Relaxed structures: Zr3RuZn2

In Zr3RuZn2, a fraction x of the Zn atoms was replaced by Li. Every composition used one cell of 12 atoms with 4 of these sites, and the atoms and the lattice relaxed.

Zr3RuZn2 (P4/mmm), relaxed in mBEEF (VASP):
{"group": "P4/mmm", "cell": {"a": 3.296, "c": 9.893}, "sites": [["Ru", "1d", 0.5, 0.5, 0.5], ["Zn", "2h", 0.5, 0.5, 0.166], ["Zr", "1a", 0, 0, 0], ["Zr", "2g", 0, 0, 0.339]]}

Zr3RuZn2 (P4/mmm), relaxed in r2SCAN+SOC (our DFT code):
{"group": "P4/mmm", "cell": {"a": 3.298, "c": 9.92}, "sites": [["Ru", "1d", 0.5, 0.5, 0.5], ["Zn", "2h", 0.5, 0.5, 0.1681], ["Zr", "1a", 0, 0, 0], ["Zr", "2g", 0, 0, 0.3386]]}

Zr3RuZn2 (P4/mmm), relaxed in HSE06 (our DFT code):
{"group": "P4/mmm", "cell": {"a": 3.286, "c": 9.996}, "sites": [["Ru", "1d", 0.5, 0.5, 0.5], ["Zn", "2h", 0.5, 0.5, 0.1686], ["Zr", "1a", 0, 0, 0], ["Zr", "2g", 0, 0, 0.3399]]}

Zr6Ru2LiZn3 (I4mm), relaxed in PBEsol (our DFT code):
{"group": "I4mm", "cell": {"a": 4.632, "c": 19.57}, "sites": [["Li", "2a", 0, 0, 0.415], ["Ru", "2a", 0, 0, 0.2504], ["Ru", "2a", 0, 0, 0.7499], ["Zn", "2a", 0, 0, 0.0839], ["Zn", "2a", 0, 0, 0.5825], ["Zn", "2a", 0, 0, 0.9165], ["Zr", "4b", 0, 0.5, 0.0004], ["Zr", "4b", 0, 0.5, 0.1696], ["Zr", "4b", 0, 0.5, 0.3308]]}

Zr6Ru2LiZn3 (I4mm), relaxed in r2SCAN+SOC (our DFT code):
{"group": "I4mm", "cell": {"a": 4.666, "c": 19.836}, "sites": [["Li", "2a", 0, 0, 0.4154], ["Ru", "2a", 0, 0, 0.2504], ["Ru", "2a", 0, 0, 0.7497], ["Zn", "2a", 0, 0, 0.0839], ["Zn", "2a", 0, 0, 0.5824], ["Zn", "2a", 0, 0, 0.9165], ["Zr", "4b", 0, 0.5, 0.0005], ["Zr", "4b", 0, 0.5, 0.1695], ["Zr", "4b", 0, 0.5, 0.3308]]}

Zr3RuLiZn (I4/mmm), relaxed in PBEsol (our DFT code):
{"group": "I4/mmm", "cell": {"a": 4.621, "c": 19.686}, "sites": [["Li", "4e", 0, 0, 0.1648], ["Ru", "2a", 0, 0, 0], ["Ru", "2b", 0, 0, 0.5], ["Zn", "4e", 0, 0, 0.332], ["Zr", "4d", 0, 0.5, 0.25], ["Zr", "8g", 0, 0.5, 0.0803]]}

Zr3RuLiZn (I4/mmm), relaxed in mBEEF (VASP):
{"group": "I4/mmm", "cell": {"a": 4.647, "c": 19.87}, "sites": [["Li", "4e", 0, 0, 0.1646], ["Ru", "2a", 0, 0, 0], ["Ru", "2b", 0, 0, 0.5], ["Zn", "4e", 0, 0, 0.3326], ["Zr", "4d", 0, 0.5, 0.25], ["Zr", "8g", 0, 0.5, 0.08]]}

Zr3RuLiZn (I4/mmm), relaxed in r2SCAN+SOC (our DFT code):
{"group": "I4/mmm", "cell": {"a": 4.658, "c": 19.956}, "sites": [["Li", "4e", 0, 0, 0.1653], ["Ru", "2a", 0, 0, 0], ["Ru", "2b", 0, 0, 0.5], ["Zn", "4e", 0, 0, 0.3319], ["Zr", "4d", 0, 0.5, 0.25], ["Zr", "8g", 0, 0.5, 0.0803]]}

Zr3RuLiZn (I4/mmm), relaxed in HSE06 (our DFT code):
{"group": "I4/mmm", "cell": {"a": 4.641, "c": 20.03}, "sites": [["Li", "4e", 0, 0, 0.1655], ["Ru", "2a", 0, 0, 0], ["Ru", "2b", 0, 0, 0.5], ["Zn", "4e", 0, 0, 0.332], ["Zr", "4d", 0, 0.5, 0.25], ["Zr", "8g", 0, 0.5, 0.0801]]}

Zr6Ru2Li3Zn (I4mm), relaxed in PBEsol (our DFT code):
{"group": "I4mm", "cell": {"a": 4.625, "c": 19.733}, "sites": [["Li", "2a", 0, 0, 0.085], ["Li", "2a", 0, 0, 0.4148], ["Li", "2a", 0, 0, 0.9155], ["Ru", "2a", 0, 0, 0.2502], ["Ru", "2a", 0, 0, 0.7505], ["Zn", "2a", 0, 0, 0.5825], ["Zr", "4b", 0, 0.5, 0.0006], ["Zr", "4b", 0, 0.5, 0.1702], ["Zr", "4b", 0, 0.5, 0.33]]}

Zr6Ru2Li3Zn (I4mm), relaxed in r2SCAN+SOC (our DFT code):
{"group": "I4mm", "cell": {"a": 4.66, "c": 20.072}, "sites": [["Li", "2a", 0, 0, 0.0848], ["Li", "2a", 0, 0, 0.4152], ["Li", "2a", 0, 0, 0.9159], ["Ru", "2a", 0, 0, 0.2498], ["Ru", "2a", 0, 0, 0.7503], ["Zn", "2a", 0, 0, 0.5827], ["Zr", "4b", 0, 0.5, 0.001], ["Zr", "4b", 0, 0.5, 0.1701], ["Zr", "4b", 0, 0.5, 0.3296]]}

Zr3RuLi2 (P4/mmm), relaxed in r2SCAN (our DFT code):
{"group": "P4/mmm", "cell": {"a": 3.297, "c": 10.086}, "sites": [["Li", "2h", 0.5, 0.5, 0.1692], ["Ru", "1d", 0.5, 0.5, 0.5], ["Zr", "1a", 0, 0, 0], ["Zr", "2g", 0, 0, 0.3416]]}

Zr3RuLi2 (P4/mmm), relaxed in PBEsol (our DFT code):
{"group": "P4/mmm", "cell": {"a": 3.268, "c": 9.92}, "sites": [["Li", "2h", 0.5, 0.5, 0.1695], ["Ru", "1d", 0.5, 0.5, 0.5], ["Zr", "1a", 0, 0, 0], ["Zr", "2g", 0, 0, 0.341]]}

Zr3RuLi2 (P4/mmm), relaxed in mBEEF (VASP):
{"group": "P4/mmm", "cell": {"a": 3.273, "c": 10.007}, "sites": [["Li", "2h", 0.5, 0.5, 0.1672], ["Ru", "1d", 0.5, 0.5, 0.5], ["Zr", "1a", 0, 0, 0], ["Zr", "2g", 0, 0, 0.3402]]}

Zr3RuLi2 (P4/mmm), relaxed in r2SCAN+SOC (our DFT code):
{"group": "P4/mmm", "cell": {"a": 3.295, "c": 10.093}, "sites": [["Li", "2h", 0.5, 0.5, 0.1689], ["Ru", "1d", 0.5, 0.5, 0.5], ["Zr", "1a", 0, 0, 0], ["Zr", "2g", 0, 0, 0.3413]]}

Zr3RuLi2 (P4/mmm), relaxed in HSE06 (our DFT code):
{"group": "P4/mmm", "cell": {"a": 3.273, "c": 10.128}, "sites": [["Li", "2h", 0.5, 0.5, 0.1684], ["Ru", "1d", 0.5, 0.5, 0.5], ["Zr", "1a", 0, 0, 0], ["Zr", "2g", 0, 0, 0.341]]}
